Relaxed structures: InGaAl2N4

In InGaAl2N4, one N atom in 16 (site 1 of 8) was replaced by C or S. All runs used one cell of 32 atoms, in which the atoms and the lattice relaxed.

InGaAl2N4 (Cm), relaxed in r2SCAN+D4:
{"group": "Cm", "cell": {"a": 11.855, "b": 3.211, "c": 11.204, "beta": 118.39}, "sites": [["Al", "2a", 0.0073, 0.5, 0.0948], ["Al", "2a", 0.2478, 0.5, 0.5352], ["Al", "2a", 0.2495, 0, 0.2984], ["Al", "2a", 0.496, 0, 0.5727], ["Ga", "2a", 0.0043, 0, 0.3391], ["Ga", "2a", 0.2424, 0, 0.7822], ["In", "2a", 0.2575, 0.5, 0.0488], ["In", "2a", 0.4874, 0.5, 0.8249], ["N", "2a", 0.1836, 0.5, 0.6642], ["N", "2a", 0.1861, 0, 0.9141], ["N", "2a", 0.1896, 0.5, 0.1949], ["N", "2a", 0.1936, 0, 0.433], ["N", "2a", 0.4277, 0, 0.9024], ["N", "2a", 0.4313, 0.5, 0.6126], ["N", "2a", 0.4351, 0, 0.3833], ["N", "2a", 0.4606, 0.5, 0.1493]]}

C substituting for N (site 1 of 8) in InGaAl2N4 (Cm), 1 in 16, spin-polarized, relaxed in r2SCAN:
32
Lattice="-5.9512 1.6234 0.062 -0.0016 6.4878 -0.0018 -0.5982 1.6248 -9.8915" pbc="T T T"
N -3.296 4.867 -9.021
N -3.312 8.106 -9.027
N -6.248 4.848 -8.837
N -6.256 8.134 -8.843
In -1.387 4.866 -8.155
In -1.417 1.626 -8.128
Ga -4.66 4.865 -7.692
Ga -4.671 8.116 -7.695
N -4.574 3.246 -6.529
N -4.584 6.491 -6.537
N -1.848 1.626 -6.039
N -1.85 4.868 -6.049
Al -2.83 6.494 -5.652
Al -2.824 3.243 -5.642
Al -6.016 3.245 -5.23
Al -6.021 6.494 -5.231
N -5.917 4.868 -4.221
N -5.927 8.115 -4.228
N -3.094 3.23 -3.781
N -3.108 6.509 -3.794
Ga -4.108 4.869 -3.316
Ga -4.171 8.116 -3.307
Al -1.366 6.498 -2.958
Al -1.345 3.238 -2.934
N -1.234 1.612 -1.914
N -1.225 4.88 -1.934
C -4.729 4.867 -1.451
N -4.695 1.626 -1.427
Al -5.545 6.533 -0.857
Al -5.55 3.203 -0.85
In -2.815 1.62 -0.459
In -2.774 4.86 -0.462

C substituting for N (site 1 of 8) in InGaAl2N4 (Cm), 1 in 16, spin-polarized, relaxed in PBEsol (doubtful):
32
Lattice="-5.9398 1.6094 0.0416 0.0062 6.4603 0.0055 -0.6328 1.606 -9.9447" pbc="T T T"
N -3.301 4.838 -9.07
N -3.303 8.075 -9.065
N -6.245 4.812 -8.904
N -6.245 8.087 -8.894
In -1.435 1.613 -8.168
In -1.404 4.84 -8.196
Ga -4.664 4.83 -7.737
Ga -4.664 8.073 -7.734
N -4.583 3.219 -6.578
N -4.59 6.452 -6.587
N -1.867 1.602 -6.086
N -1.864 4.841 -6.098
Al -2.832 3.22 -5.677
Al -2.842 6.454 -5.687
Al -6.032 3.215 -5.284
Al -6.031 6.449 -5.285
N -5.942 4.832 -4.291
N -5.926 8.062 -4.26
N -3.107 3.207 -3.812
N -3.118 6.462 -3.822
Ga -4.164 4.833 -3.354
Ga -4.17 8.067 -3.336
Al -1.351 3.218 -2.952
Al -1.379 6.452 -2.967
N -1.245 1.592 -1.922
N -1.227 4.842 -1.917
N -4.679 1.613 -1.452
C -4.686 4.842 -1.49
Al -5.546 3.198 -0.876
Al -5.529 6.487 -0.859
In -2.811 1.621 -0.466
In -2.816 4.853 -0.463

C substituting for N (site 1 of 8) in InGaAl2N4 (Cm), 1 in 16, spin-polarized, relaxed in r2SCAN+D4:
32
Lattice="-5.9341 1.6194 0.0623 -0.0021 6.47 -0.0026 -0.5955 1.6216 -9.8645" pbc="T T T"
N -3.285 4.854 -8.995
N -3.302 8.084 -9.002
N -6.227 4.836 -8.812
N -6.237 8.113 -8.82
In -1.411 1.622 -8.105
In -1.381 4.853 -8.132
Ga -4.645 4.852 -7.669
Ga -4.657 8.094 -7.674
N -4.561 3.238 -6.511
N -4.571 6.474 -6.519
N -1.843 1.622 -6.022
N -1.845 4.855 -6.032
Al -2.816 3.235 -5.627
Al -2.821 6.477 -5.637
Al -5.998 3.237 -5.216
Al -6.003 6.477 -5.216
N -5.899 4.856 -4.209
N -5.91 8.094 -4.218
N -3.086 3.223 -3.771
N -3.1 6.493 -3.784
Ga -4.097 4.858 -3.308
Ga -4.159 8.095 -3.299
Al -1.362 6.482 -2.951
Al -1.343 3.23 -2.928
N -1.23 1.609 -1.909
N -1.223 4.868 -1.93
N -4.682 1.622 -1.424
C -4.714 4.855 -1.447
Al -5.53 6.516 -0.855
Al -5.534 3.195 -0.846
In -2.806 1.615 -0.458
In -2.765 4.844 -0.461

S substituting for N (site 1 of 8) in InGaAl2N4 (Cm), 1 in 16, relaxed in r2SCAN:
32
Lattice="-6.0238 1.633 0.0436 0.0024 6.5409 -0.0001 -0.6377 1.6352 -10.0424" pbc="T T T"
N -3.328 4.86 -9.104
N -3.376 8.23 -9.1
N -6.324 4.873 -8.982
N -6.376 8.203 -8.996
In -1.464 1.66 -8.221
In -1.407 4.881 -8.243
Ga -4.725 4.894 -7.806
Ga -4.767 8.183 -7.807
N -4.662 3.268 -6.617
N -4.668 6.539 -6.632
N -1.89 1.632 -6.125
N -1.905 4.906 -6.121
Al -2.879 3.25 -5.764
Al -2.885 6.557 -5.775
Al -6.13 3.257 -5.346
Al -6.139 6.549 -5.346
N -6.023 4.9 -4.347
N -6.028 8.177 -4.315
N -3.152 3.24 -3.881
N -3.172 6.568 -3.892
Ga -4.169 4.901 -3.685
Ga -4.264 8.179 -3.394
Al -1.39 3.263 -3.012
Al -1.42 6.544 -3.033
N -1.273 1.62 -1.972
N -1.21 4.915 -2.007
N -4.746 1.647 -1.48
S -4.642 4.886 -1.469
Al -5.768 3.058 -0.814
Al -5.71 6.745 -0.838
In -2.863 1.641 -0.448
In -2.534 4.912 -0.28

S substituting for N (site 1 of 8) in InGaAl2N4 (Cm), 1 in 16, relaxed in PBEsol:
32
Lattice="-6.0244 1.6336 0.0369 0.0023 6.5428 -0.0003 -0.6488 1.6359 -10.0311" pbc="T T T"
N -3.336 4.863 -9.105
N -3.384 8.235 -9.098
N -6.329 4.878 -8.966
N -6.38 8.203 -8.977
In -1.475 1.66 -8.218
In -1.42 4.883 -8.239
Ga -4.731 4.897 -7.799
Ga -4.773 8.185 -7.797
N -4.662 3.271 -6.618
N -4.668 6.541 -6.633
N -1.893 1.631 -6.124
N -1.908 4.907 -6.12
Al -2.881 3.252 -5.765
Al -2.888 6.558 -5.776
Al -6.132 3.258 -5.35
Al -6.141 6.551 -5.35
N -6.027 4.902 -4.349
N -6.031 8.179 -4.316
N -3.157 3.24 -3.878
N -3.179 6.571 -3.889
Ga -4.173 4.902 -3.689
Ga -4.267 8.182 -3.397
Al -1.394 3.263 -3.009
Al -1.427 6.546 -3.029
N -1.283 1.621 -1.968
N -1.219 4.916 -2.002
N -4.743 1.648 -1.484
S -4.655 4.886 -1.473
Al -5.779 3.053 -0.81
Al -5.719 6.751 -0.833
In -2.868 1.642 -0.453
In -2.55 4.917 -0.29

S substituting for N (site 1 of 8) in InGaAl2N4 (Cm), 1 in 16, relaxed in r2SCAN+D4:
32
Lattice="-6.0058 1.628 0.0441 0.0025 6.5214 -0.0002 -0.6347 1.6303 -10.0136" pbc="T T T"
N -3.316 4.846 -9.078
N -3.365 8.207 -9.072
N -6.302 4.859 -8.955
N -6.354 8.178 -8.968
In -1.458 1.655 -8.197
In -1.4 4.866 -8.218
Ga -4.709 4.88 -7.782
Ga -4.752 8.159 -7.781
N -4.647 3.259 -6.597
N -4.653 6.519 -6.612
N -1.884 1.626 -6.108
N -1.9 4.891 -6.103
Al -2.876 6.538 -5.758
Al -2.87 3.24 -5.747
Al -6.111 3.247 -5.33
Al -6.12 6.529 -5.33
N -6.005 4.885 -4.334
N -6.01 8.152 -4.302
N -3.143 3.23 -3.869
N -3.163 6.549 -3.88
Ga -4.156 4.886 -3.674
Ga -4.25 8.155 -3.385
Al -1.386 3.252 -3.005
Al -1.416 6.525 -3.025
N -1.271 1.616 -1.967
N -1.207 4.9 -2.004
N -4.731 1.642 -1.477
S -4.628 4.871 -1.465
Al -5.752 3.048 -0.81
Al -5.693 6.725 -0.835
In -2.854 1.637 -0.447
In -2.525 4.899 -0.28
